Relaxed structures: SrRhBi

Films of SrRhBi with (010) faces were cut to different thicknesses. Each has the bulk's composition, and bare surfaces. Indices refer to the conventional cell of the ordered crystal (P21/m). The in-plane lattice was held at the bulk's, and all atoms relaxed.

SrRhBi (P21/m), relaxed in PBEsol:
{"group": "P2_1/m", "cell": {"a": 5.684, "b": 4.501, "c": 7.104, "beta": 107.17}, "sites": [["Bi", "2e", 0.2675, 0.75, 0.7228], ["Rh", "2e", 0.3559, 0.25, 0.939], ["Sr", "2e", 0.2164, 0.75, 0.2225]]}

The (010) surface of SrRhBi (P21/m), 4.5 Å film, relaxed in r2SCAN:
6
Lattice="7.1248 0.1093 0 -1.6021 5.5051 0 0 0 15.2507" pbc="T T F"
Bi 5.502 1.397 6.233
Sr 1.89 0.923 6.392
Rh 5.601 4.048 6.948
Rh -0.079 1.566 8.303
Sr 3.633 4.692 8.859
Bi 0.021 4.217 9.018

The (010) surface of SrRhBi (P21/m), 4.5 Å film, relaxed in PBEsol:
6
Lattice="7.1016 0.0027 0 -1.6782 5.43 0 0 0 15.2507" pbc="T T F"
Bi 5.532 1.264 6.202
Sr 1.916 0.838 6.403
Rh 5.473 3.916 6.968
Rh -0.05 1.517 8.283
Sr 3.507 4.594 8.847
Bi -0.109 4.169 9.048

The (010) surface of SrRhBi (P21/m), 6.8 Å film, relaxed in r2SCAN:
9
Lattice="7.1248 0.1093 0 -1.6021 5.5051 0 0 0 17.5013" pbc="T T F"
Sr 1.24 1.203 6.531
Bi 4.804 1.615 6.451
Rh -0.63 3.534 6.577
Rh 6.096 2.006 8.751
Bi 0.756 4.017 8.751
Sr 4.25 4.437 8.751
Rh -0.63 3.534 10.925
Sr 1.24 1.203 10.97
Bi 4.804 1.615 11.051

The (010) surface of SrRhBi (P21/m), 6.8 Å film, relaxed in PBEsol:
9
Lattice="7.1016 0.0027 0 -1.6782 5.43 0 0 0 17.5013" pbc="T T F"
Sr 1.181 1.197 6.541
Bi 4.754 1.455 6.489
Rh -0.689 3.507 6.603
Rh 6.074 1.852 8.751
Bi 0.73 4.004 8.751
Sr 4.226 4.252 8.751
Rh -0.689 3.507 10.898
Sr 1.181 1.197 10.961
Bi 4.754 1.455 11.012

The (010) surface of SrRhBi (P21/m), 9.0 Å film, relaxed in r2SCAN:
12
Lattice="7.1248 0.1093 0 -1.6021 5.5051 0 0 0 19.752" pbc="T T F"
Bi 5.754 2.021 6.175
Sr 2.302 1.254 7.008
Rh 0.495 3.589 7.037
Sr 4.648 4.648 8.265
Rh 6.326 2.138 8.783
Bi 1.308 4.096 9.463
Bi 4.215 1.518 10.289
Rh -0.803 3.477 10.969
Sr 0.874 0.966 11.487
Rh 5.027 2.026 12.715
Sr 3.22 4.361 12.744
Bi -0.232 3.593 13.577

The (010) surface of SrRhBi (P21/m), 9.0 Å film, relaxed in PBEsol:
12
Lattice="7.1016 0.0027 0 -1.6782 5.43 0 0 0 19.752" pbc="T T F"
Bi 5.759 1.894 6.175
Sr 2.265 1.22 7.006
Rh 0.498 3.584 7.016
Sr 4.591 4.483 8.275
Rh 6.333 2.006 8.769
Bi 1.234 3.967 9.481
Bi 4.19 1.465 10.271
Rh -0.909 3.426 10.983
Sr 0.833 0.95 11.477
Rh 4.926 1.849 12.736
Sr 3.158 4.213 12.746
Bi -0.335 3.538 13.577

The (010) surface of SrRhBi (P21/m), 11.3 Å film, relaxed in r2SCAN:
15
Lattice="7.1248 0.1093 0 -1.6021 5.5051 0 0 0 22.0027" pbc="T T F"
Bi 4.833 1.599 6.425
Rh -0.639 3.55 6.526
Sr 1.284 1.256 6.571
Sr 4.245 4.421 8.632
Rh 6.105 2.036 8.718
Bi 0.748 3.996 8.729
Sr 1.235 1.156 11.001
Bi 4.745 1.596 11.001
Rh -0.632 3.538 11.001
Rh 6.105 2.036 13.284
Bi 0.748 3.996 13.273
Sr 4.245 4.421 13.371
Sr 1.284 1.256 15.432
Rh -0.639 3.55 15.477
Bi 4.833 1.599 15.578

The (010) surface of SrRhBi (P21/m), 11.3 Å film, relaxed in PBEsol:
15
Lattice="7.1016 0.0027 0 -1.6782 5.43 0 0 0 22.0027" pbc="T T F"
Bi 4.759 1.448 6.519
Sr 1.207 1.247 6.599
Rh -0.708 3.52 6.59
Sr 4.215 4.24 8.687
Rh 6.084 1.888 8.762
Bi 0.722 3.987 8.753
Sr 1.21 1.155 11.001
Bi 4.699 1.412 11.001
Rh -0.677 3.495 11.001
Rh 6.084 1.888 13.241
Bi 0.722 3.987 13.249
Sr 4.215 4.24 13.315
Sr 1.207 1.247 15.404
Rh -0.708 3.52 15.413
Bi 4.759 1.448 15.484
